Relaxed structures: Mg3CdO4

One point defect at a time was put into Mg3CdO4: Mg vacancy; Mg-on-Cd antisite. The perfect cell has 32 atoms. Its lattice was held, and the atoms relaxed.

A neutral Mg vacancy in Mg3CdO4 (Pm-3m), 32-atom cell, spin-polarized, relaxed in PBEsol (VASP):
{"group": "I4/mmm", "cell": {"a": 8.791, "c": 8.791}, "sites": [["Cd", "8h", 0.2466, 0.2466, 0], ["Mg", "2b", 0, 0, 0.5], ["Mg", "4c", 0, 0.5, 0], ["Mg", "16n", 0, 0.2453, 0.2453], ["O", "4d", 0, 0.5, 0.25], ["O", "4e", 0, 0, 0.2694], ["O", "8f", 0.25, 0.25, 0.25], ["O", "8i", 0, 0.2701, 0], ["O", "8j", 0, 0.2512, 0.5]]}

A neutral Mg-on-Cd antisite in Mg3CdO4 (Pm-3m), 32-atom cell, relaxed in PBEsol (VASP):
{"group": "Im-3m", "cell": {"a": 8.791}, "sites": [["Cd", "6b", 0, 0, 0.5], ["Mg", "2a", 0, 0, 0], ["Mg", "24h", 0, 0.2473, 0.2473], ["O", "8c", 0.25, 0.25, 0.25], ["O", "12d", 0, 0.25, 0.5], ["O", "12e", 0, 0, 0.2369]]}
